Relaxed structures: Mo3VSe7Te

In Mo3VSe7Te, one Se atom in 21 (site 4 of 7) was replaced by S, As or Sb. All runs used one cell of 36 atoms, in which the atoms and the lattice relaxed.

Mo3VSe7Te (P3m1), spin-polarized, relaxed in HSE06+D3(BJ):
{"group": "P3m1", "cell": {"a": 3.265, "c": 25.067}, "sites": [["Mo", "1a", 0, 0, 0.6231], ["Mo", "1b", "1/3", "2/3", 0.3752], ["Mo", "1b", "1/3", "2/3", 0.8694], ["Se", "1a", 0, 0, 0.3096], ["Se", "1a", 0, 0, 0.4407], ["Se", "1a", 0, 0, 0.8045], ["Se", "1b", "1/3", "2/3", 0.0662], ["Se", "1b", "1/3", "2/3", 0.1916], ["Se", "1b", "1/3", "2/3", 0.5576], ["Se", "1b", "1/3", "2/3", 0.6887], ["Te", "1a", 0, 0, 0.9445], ["V", "1a", 0, 0, 0.1289]]}

S substituting for Se (site 4 of 7) in Mo3VSe7Te (P3m1), 1 in 21, spin-polarized, relaxed in r2SCAN+D3(BJ):
{"group": "P31m", "cell": {"a": 5.771, "c": 26.058}, "sites": [["Mo", "1a", 0, 0, 0.1308], ["Mo", "1a", 0, 0, 0.6251], ["Mo", "2b", "1/3", "2/3", 0.1305], ["Mo", "2b", "1/3", "2/3", 0.625], ["Mo", "3c", 0, 0.3333, 0.3765], ["S", "1a", 0, 0, 0.9265], ["Se", "1a", 0, 0, 0.3135], ["Se", "1a", 0, 0, 0.4397], ["Se", "1a", 0, 0, 0.8095], ["Se", "2b", "1/3", "2/3", 0.3135], ["Se", "2b", "1/3", "2/3", 0.4397], ["Se", "2b", "1/3", "2/3", 0.8119], ["Se", "2b", "1/3", "2/3", 0.9323], ["Se", "3c", 0, 0.3333, 0.5619], ["Se", "3c", 0, 0.3335, 0.6882], ["Se", "3c", 0, 0.3336, 0.193], ["Te", "3c", 0, 0.3326, 0.0581], ["V", "3c", 0, 0.3276, 0.872]]}

S substituting for Se (site 4 of 7) in Mo3VSe7Te (P3m1), 1 in 21, spin-polarized, relaxed in rVV10:
{"group": "P31m", "cell": {"a": 5.865, "c": 26.257}, "sites": [["Mo", "1a", 0, 0, 0.1308], ["Mo", "1a", 0, 0, 0.6252], ["Mo", "2b", "1/3", "2/3", 0.1305], ["Mo", "2b", "1/3", "2/3", 0.6251], ["Mo", "3c", 0, 0.3333, 0.3766], ["S", "1a", 0, 0, 0.9265], ["Se", "1a", 0, 0, 0.3128], ["Se", "1a", 0, 0, 0.4405], ["Se", "1a", 0, 0, 0.8087], ["Se", "2b", "1/3", "2/3", 0.3128], ["Se", "2b", "1/3", "2/3", 0.4405], ["Se", "2b", "1/3", "2/3", 0.8113], ["Se", "2b", "1/3", "2/3", 0.9327], ["Se", "3c", 0, 0.3333, 0.5613], ["Se", "3c", 0, 0.3335, 0.689], ["Se", "3c", 0, 0.3336, 0.1936], ["Te", "3c", 0, 0.3326, 0.0572], ["V", "3c", 0, 0.327, 0.872]]}

S substituting for Se (site 4 of 7) in Mo3VSe7Te (P3m1), 1 in 21, spin-polarized, relaxed in HSE06+D3(BJ):
{"group": "P31m", "cell": {"a": 5.649, "c": 25.02}, "sites": [["Mo", "1a", 0, 0, 0.3747], ["Mo", "1a", 0, 0, 0.8696], ["Mo", "2b", "1/3", "2/3", 0.3747], ["Mo", "2b", "1/3", "2/3", 0.87], ["Mo", "3c", 0, 0.6667, 0.6236], ["S", "1a", 0, 0, 0.0706], ["Se", "1a", 0, 0, 0.1922], ["Se", "1a", 0, 0, 0.5578], ["Se", "1a", 0, 0, 0.6893], ["Se", "2b", "1/3", "2/3", 0.0651], ["Se", "2b", "1/3", "2/3", 0.1899], ["Se", "2b", "1/3", "2/3", 0.5578], ["Se", "2b", "1/3", "2/3", 0.6893], ["Se", "3c", 0, 0.6662, 0.8049], ["Se", "3c", 0, 0.6664, 0.309], ["Se", "3c", 0, 0.6668, 0.4405], ["Te", "3c", 0, 0.6678, 0.9453], ["V", "3c", 0, 0.6733, 0.1275]]}

As substituting for Se (site 4 of 7) in Mo3VSe7Te (P3m1), 1 in 21, spin-polarized, relaxed in r2SCAN+D3(BJ):
{"group": "P31m", "cell": {"a": 5.794, "c": 25.723}, "sites": [["As", "1a", 0, 0, 0.0688], ["Mo", "1a", 0, 0, 0.3726], ["Mo", "1a", 0, 0, 0.872], ["Mo", "2b", "1/3", "2/3", 0.3725], ["Mo", "2b", "1/3", "2/3", 0.8722], ["Mo", "3c", 0, 0.6667, 0.6239], ["Se", "1a", 0, 0, 0.1869], ["Se", "1a", 0, 0, 0.5601], ["Se", "1a", 0, 0, 0.6876], ["Se", "2b", "1/3", "2/3", 0.0669], ["Se", "2b", "1/3", "2/3", 0.1894], ["Se", "2b", "1/3", "2/3", 0.5601], ["Se", "2b", "1/3", "2/3", 0.6876], ["Se", "3c", 0, 0.6663, 0.8092], ["Se", "3c", 0, 0.6665, 0.4363], ["Se", "3c", 0, 0.6672, 0.3088], ["Te", "3c", 0, 0.668, 0.9454], ["V", "3c", 0, 0.6619, 0.1278]]}

As substituting for Se (site 4 of 7) in Mo3VSe7Te (P3m1), 1 in 21, spin-polarized, relaxed in rVV10:
{"group": "P31m", "cell": {"a": 5.889, "c": 26.036}, "sites": [["As", "1a", 0, 0, 0.9311], ["Mo", "1a", 0, 0, 0.1289], ["Mo", "1a", 0, 0, 0.6268], ["Mo", "2b", "1/3", "2/3", 0.1288], ["Mo", "2b", "1/3", "2/3", 0.6269], ["Mo", "3c", 0, 0.3333, 0.3765], ["Se", "1a", 0, 0, 0.3123], ["Se", "1a", 0, 0, 0.4407], ["Se", "1a", 0, 0, 0.8116], ["Se", "2b", "1/3", "2/3", 0.3123], ["Se", "2b", "1/3", "2/3", 0.4407], ["Se", "2b", "1/3", "2/3", 0.8096], ["Se", "2b", "1/3", "2/3", 0.9327], ["Se", "3c", 0, 0.3328, 0.691], ["Se", "3c", 0, 0.3335, 0.5626], ["Se", "3c", 0, 0.3336, 0.1922], ["Te", "3c", 0, 0.3322, 0.0551], ["V", "3c", 0, 0.3371, 0.8714]]}

As substituting for Se (site 4 of 7) in Mo3VSe7Te (P3m1), 1 in 21, spin-polarized, relaxed in HSE06+D3(BJ):
{"group": "P31m", "cell": {"a": 5.667, "c": 24.669}, "sites": [["As", "1a", 0, 0, 0.9359], ["Mo", "1a", 0, 0, 0.1276], ["Mo", "1a", 0, 0, 0.6277], ["Mo", "2b", "1/3", "2/3", 0.1274], ["Mo", "2b", "1/3", "2/3", 0.6278], ["Mo", "3c", 0, 0.3333, 0.3757], ["Se", "1a", 0, 0, 0.3093], ["Se", "1a", 0, 0, 0.4423], ["Se", "1a", 0, 0, 0.8106], ["Se", "2b", "1/3", "2/3", 0.3093], ["Se", "2b", "1/3", "2/3", 0.4423], ["Se", "2b", "1/3", "2/3", 0.809], ["Se", "2b", "1/3", "2/3", 0.9356], ["Se", "3c", 0, 0.333, 0.6942], ["Se", "3c", 0, 0.3335, 0.5612], ["Se", "3c", 0, 0.3337, 0.1931], ["Te", "3c", 0, 0.3318, 0.0512], ["V", "3c", 0, 0.3331, 0.8724]]}

Sb substituting for Se (site 4 of 7) in Mo3VSe7Te (P3m1), 1 in 21, spin-polarized, relaxed in r2SCAN+D3(BJ):
{"group": "P31m", "cell": {"a": 5.784, "c": 26.227}, "sites": [["Mo", "1a", 0, 0, 0.1332], ["Mo", "1a", 0, 0, 0.6241], ["Mo", "2b", "1/3", "2/3", 0.1339], ["Mo", "2b", "1/3", "2/3", 0.6243], ["Mo", "3c", 0, 0.3333, 0.3776], ["Sb", "1a", 0, 0, 0.9389], ["Se", "1a", 0, 0, 0.315], ["Se", "1a", 0, 0, 0.4402], ["Se", "1a", 0, 0, 0.8098], ["Se", "2b", "1/3", "2/3", 0.315], ["Se", "2b", "1/3", "2/3", 0.4402], ["Se", "2b", "1/3", "2/3", 0.8053], ["Se", "2b", "1/3", "2/3", 0.9283], ["Se", "3c", 0, 0.3325, 0.1955], ["Se", "3c", 0, 0.3329, 0.6868], ["Se", "3c", 0, 0.3335, 0.5616], ["Te", "3c", 0, 0.3347, 0.0616], ["V", "3c", 0, 0.3423, 0.8653]]}

Sb substituting for Se (site 4 of 7) in Mo3VSe7Te (P3m1), 1 in 21, spin-polarized, relaxed in rVV10:
{"group": "P31m", "cell": {"a": 5.888, "c": 26.371}, "sites": [["Mo", "1a", 0, 0, 0.3754], ["Mo", "1a", 0, 0, 0.8676], ["Mo", "2b", "1/3", "2/3", 0.3753], ["Mo", "2b", "1/3", "2/3", 0.8669], ["Mo", "3c", 0, 0.6667, 0.6224], ["Sb", "1a", 0, 0, 0.0612], ["Se", "1a", 0, 0, 0.1891], ["Se", "1a", 0, 0, 0.559], ["Se", "1a", 0, 0, 0.6858], ["Se", "2b", "1/3", "2/3", 0.0714], ["Se", "2b", "1/3", "2/3", 0.1948], ["Se", "2b", "1/3", "2/3", 0.559], ["Se", "2b", "1/3", "2/3", 0.6858], ["Se", "3c", 0, 0.6665, 0.4388], ["Se", "3c", 0, 0.6673, 0.312], ["Se", "3c", 0, 0.6674, 0.8045], ["Te", "3c", 0, 0.6656, 0.94], ["V", "3c", 0, 0.6558, 0.134]]}

Sb substituting for Se (site 4 of 7) in Mo3VSe7Te (P3m1), 1 in 21, spin-polarized, relaxed in HSE06+D3(BJ):
{"group": "P31m", "cell": {"a": 5.649, "c": 25.317}, "sites": [["Mo", "1a", 0, 0, 0.377], ["Mo", "1a", 0, 0, 0.8669], ["Mo", "2b", "1/3", "2/3", 0.3768], ["Mo", "2b", "1/3", "2/3", 0.8659], ["Mo", "3c", 0, 0.6667, 0.6225], ["Sb", "1a", 0, 0, 0.0561], ["Se", "1a", 0, 0, 0.1934], ["Se", "1a", 0, 0, 0.5575], ["Se", "1a", 0, 0, 0.6874], ["Se", "2b", "1/3", "2/3", 0.0677], ["Se", "2b", "1/3", "2/3", 0.1961], ["Se", "2b", "1/3", "2/3", 0.5575], ["Se", "2b", "1/3", "2/3", 0.6874], ["Se", "3c", 0, 0.6665, 0.4418], ["Se", "3c", 0, 0.667, 0.3119], ["Se", "3c", 0, 0.6679, 0.802], ["Te", "3c", 0, 0.6644, 0.9408], ["V", "3c", 0, 0.6637, 0.1339]]}
